Monoclinic La4SeS3O4 from first principles

La4SeS3O4 was modelled from LaSO (Cmce) by replacing 25% of the S by Se in an ordered pattern.

PBEsol: plane-wave DFT (VASP), gave the structure
HSE06@PBE: hybrid DFT (GPAW), at the PBEsol geometry
SevenNet-l3i5: machine-learned potential, relaxed for itself
r2SCAN: meta-GGA DFT (VASP), at the PBEsol geometry

Computing times, on virtual CPUs of a shared Intel Xeon server
Method | k-points | One run
PBEsol (VASP) | 5×5×5 | not given
r2SCAN (VASP) | 5×5×5 | not given
HSE06@PBE (GPAW) | 3×3×3 | 6.2 min on 8 CPUs
SevenNet-l3i5 | n/a | under 1 s on 1 CPU
One run is the wall time to compute the 12-atom cell from scratch, at fixed geometry with those k-points, plus any analysis of its bands, orbitals and charges, which differs between methods.

The formation energy's elemental references include the S8 molecule.

data_La4SeS3O4
_symmetry_space_group_name_H-M 'Cm'
_symmetry_Int_Tables_number 8
_cell_length_a 5.9
_cell_length_b 13.243
_cell_length_c 5.897
_cell_angle_alpha 90
_cell_angle_beta 90.06
_cell_angle_gamma 90
loop_
_atom_site_label
_atom_site_fract_x
_atom_site_fract_y
_atom_site_fract_z
O1 0.2511 0.2495 0.7464
O2 0.2416 0.2499 0.2464
Se1 0.3759 0 0.376
S1 0.6453 0 0.6458
S2 0.8764 0 0.13
S3 0.1296 0 0.8764
La1 0.4995 0.1618 0.9956
La2 0.4941 0.3381 0.4975

La has 4 O at 2.36 to 2.42 Å.

At 0 K, SevenNet-l3i5 finds no imaginary vibration in a supercell of 24 atoms. Its PBEsol energy of mixing from LaSO and LaSeO in the Cmce structure is +4 meV/atom.

Property | Method and value
Band gap (eV) | PBEsol gives 1.00, HSE06@PBE gives 2.00, r2SCAN gives 1.40
Formation energy (eV/atom) | PBEsol gives −2.712, SevenNet-l3i5 gives −2.651
Volume per atom (Å³) | PBEsol gives 19.20, SevenNet-l3i5 gives 19.99
Bulk modulus (GPa) | SevenNet-l3i5 gives 83
Harmonic-mean electron mass (m_e) | PBEsol gives 0.511

In PBEsol the gap is indirect; the valence edge is mainly S p and Se p.